Computed properties of Cd5ZnP2As2 (Cmmm)

The starting structure is that of Cd3As2 (Pn-3m), with 1/6 of the Cd replaced by Zn and 1/2 of the As replaced by P in one ordered arrangement.

We optimised the atoms and lattice with plane-wave PBEsol in VASP, keeping the symmetry. For comparison we relaxed it with the machine-learned potential PET-OMat-S.

Computing times, on virtual CPUs of a shared server
Method | k-points | One run
PBEsol (VASP) | 6×6×5 | 3.7 min on 2 CPUs
PET-OMat-S | n/a | under 1 s on 1 CPU
One run is the wall time to compute the 10-atom cell from scratch, at fixed geometry with those k-points, plus any analysis of its bands, orbitals and charges, which differs between methods.

The density of states is a broadened average over interpolated bands, and can be 20% or more from the value at the Fermi level itself. The formation energy's elemental references include orthorhombic P.

{"space_group": "Cmmm (No. 65)", "abc_angstrom": [8.256, 8.328, 6.73], "angles": [90, 90, 90], "sites": [["P", "4j", 0, 0.2702, 0.5], ["Zn", "2d", 0, 0, 0.5], ["As", "4g", 0.1852, 0, 0], ["Cd", "2b", 0, 0.5, 0], ["Cd", "8m", 0.25, 0.25, 0.2537]]}

Method | Formation energy (eV/atom) | Volume per atom (Å³) | Bulk modulus (GPa) | Density of states within 0.4 eV of E_F (states/eV per atom)
PBEsol | 0.044 | 23.14 | n/a | 0.09
PET-OMat-S | −0.011 | 25.07 | 30 | n/a

It has no band gap in PBEsol.

At 0 K, PET-OMat-S finds a vibration that is very soft or unstable. In PBEsol it is unstable against its elements.